Relaxed structures: Fe3Ni4Hg

Biaxial strain was applied to Fe3Ni4Hg in the (001) plane. Positive strain is tensile. Indices refer to the conventional cell of the ordered crystal (Pmmm). On the tetragonal axes of the simpler crystal in which Fe and Hg aren't told apart, (001) is of the type {110}. The atoms and the rest of the lattice relaxed, so that the only stress is the imposed one.

Fe3Ni4Hg (Pmmm), -0.8% biaxial strain in the (001) plane, spin-polarized, relaxed in PBE (VASP):
{"group": "Pmmm", "cell": {"a": 3.618, "b": 3.694, "c": 7.431}, "sites": [["Fe", "1e", 0, 0.5, 0], ["Fe", "2q", 0, 0, 0.2257], ["Hg", "1g", 0, 0.5, 0.5], ["Ni", "1b", 0.5, 0, 0], ["Ni", "1d", 0.5, 0, 0.5], ["Ni", "2t", 0.5, 0.5, 0.2311]]}

Fe3Ni4Hg (Pmmm), +0.8% biaxial strain in the (001) plane, spin-polarized, relaxed in PBE (VASP):
{"group": "Pmmm", "cell": {"a": 3.677, "b": 3.754, "c": 7.269}, "sites": [["Fe", "1e", 0, 0.5, 0], ["Fe", "2q", 0, 0, 0.2245], ["Hg", "1g", 0, 0.5, 0.5], ["Ni", "1b", 0.5, 0, 0], ["Ni", "1d", 0.5, 0, 0.5], ["Ni", "2t", 0.5, 0.5, 0.2311]]}

Fe3Ni4Hg (Pmmm), +1.6% biaxial strain in the (001) plane, spin-polarized, relaxed in PBE (VASP):
{"group": "Pmmm", "cell": {"a": 3.706, "b": 3.783, "c": 7.189}, "sites": [["Fe", "1e", 0, 0.5, 0], ["Fe", "2q", 0, 0, 0.224], ["Hg", "1g", 0, 0.5, 0.5], ["Ni", "1b", 0.5, 0, 0], ["Ni", "1d", 0.5, 0, 0.5], ["Ni", "2t", 0.5, 0.5, 0.231]]}

Fe3Ni4Hg (Pmmm), +1.6% biaxial strain in the (001) plane, other dimensions held, spin-polarized, relaxed in PBE (VASP):
{"group": "Pmmm", "cell": {"a": 3.706, "b": 3.783, "c": 7.35}, "sites": [["Fe", "1e", 0, 0.5, 0], ["Fe", "2q", 0, 0, 0.2236], ["Hg", "1g", 0, 0.5, 0.5], ["Ni", "1b", 0.5, 0, 0], ["Ni", "1d", 0.5, 0, 0.5], ["Ni", "2t", 0.5, 0.5, 0.2306]]}
